Relaxed structures: La3YO6

One point defect at a time was put into La3YO6: O vacancy (site 2 of 6); O vacancy (site 3 of 6); Cu interstitial. The perfect cell has 30 atoms. Its lattice was held, and the atoms relaxed.

A neutral O vacancy (site 2 of 6) in La3YO6 (P3m1), 30-atom cell, relaxed in PBE (Quantum ESPRESSO):
{"group": "P31m", "cell": {"a": 6.724, "c": 12.23}, "sites": [["La", "1a", 0, 0, 0.0886], ["La", "1a", 0, 0, 0.6039], ["La", "2b", "1/3", "2/3", 0.1155], ["La", "2b", "1/3", "2/3", 0.6263], ["La", "3c", 0, 0.3381, 0.3718], ["O", "1a", 0, 0, 0.8772], ["O", "2b", "1/3", "2/3", 0.3168], ["O", "2b", "1/3", "2/3", 0.8265], ["O", "3c", 0, 0.3064, 0.1786], ["O", "3c", 0, 0.3157, 0.689], ["O", "3c", 0, 0.6254, 0.9976], ["O", "3c", 0, 0.6425, 0.5065], ["Y", "3c", 0, 0.3432, 0.8695]]}

A neutral O vacancy (site 3 of 6) in La3YO6 (P3m1), 30-atom cell, relaxed in PBE (Quantum ESPRESSO):
{"group": "P31m", "cell": {"a": 6.724, "c": 12.23}, "sites": [["La", "3c", 0, 0.3332, 0.6267], ["La", "3c", 0, 0.3438, 0.1155], ["La", "3c", 0, 0.6694, 0.3746], ["O", "1a", 0, 0, 0.5046], ["O", "2b", "1/3", "2/3", 0.507], ["O", "2b", "1/3", "2/3", 0.9946], ["O", "3c", 0, 0.3295, 0.8309], ["O", "3c", 0, 0.3383, 0.3224], ["O", "3c", 0, 0.665, 0.6861], ["O", "3c", 0, 0.6754, 0.174], ["Y", "3c", 0, 0.6617, 0.8693]]}

A neutral Cu interstitial in La3YO6 (P3m1), 30-atom cell, relaxed in PBE (Quantum ESPRESSO):
31
Lattice="0 6.7241 0 -5.8232 -3.362 0 0 0 12.2298" pbc="T T T"
La -2.092 1.035 0.839
La -3.845 4.447 1.387
La -0.014 4.535 1.387
O -3.755 0.075 2.068
O -0.203 0.12 2.07
O -1.94 3.128 2.07
Cu -0.444 1.986 2.768
O -3.779 4.416 3.86
O -0.007 4.608 3.86
La -3.983 -0.057 4.495
La -5.762 3.366 4.664
La -1.908 3.415 4.664
O -1.998 1.089 4.826
O -5.594 -0.987 6.241
O -4.077 2.406 6.292
O -1.897 5.354 6.292
La -1.963 1.109 7.434
La -5.814 1.138 7.662
La -3.864 4.484 7.662
O -3.792 0.053 8.412
O -0.107 0.1 8.421
O -1.909 3.221 8.421
O -3.845 4.458 10.093
O -0.003 4.529 10.093
Y -3.999 -0.066 10.581
O -1.995 1.091 10.597
Y -5.75 3.38 10.605
Y -1.89 3.418 10.605
O -5.656 -1.023 12.007
O -4.12 2.352 12.183
O -1.965 5.344 12.183
